Relaxed structures: LiW2O4

In LiW2O4 at 3 GPa, every Li atom was replaced by Na or K. Each began in the structure of LiW2O4, and the atoms and the lattice relaxed at 3 GPa within its symmetry.

NaW2O4 (Fd-3m), at 3 GPa, relaxed in PBEsol (VASP):
{"group": "Fd-3m", "origin": 2, "cell": {"a": 8.662}, "sites": [["Na", "8a", 0.125, 0.125, 0.125], ["O", "32e", 0.01, 0.01, 0.74], ["W", "16d", 0, 0, 0.5]]}

KW2O4 (Fd-3m), at 3 GPa, relaxed in PBEsol (VASP):
{"group": "Fd-3m", "origin": 2, "cell": {"a": 9.137}, "sites": [["K", "8a", 0.125, 0.125, 0.125], ["O", "32e", 0.0273, 0.0273, 0.7227], ["W", "16d", 0, 0, 0.5]]}
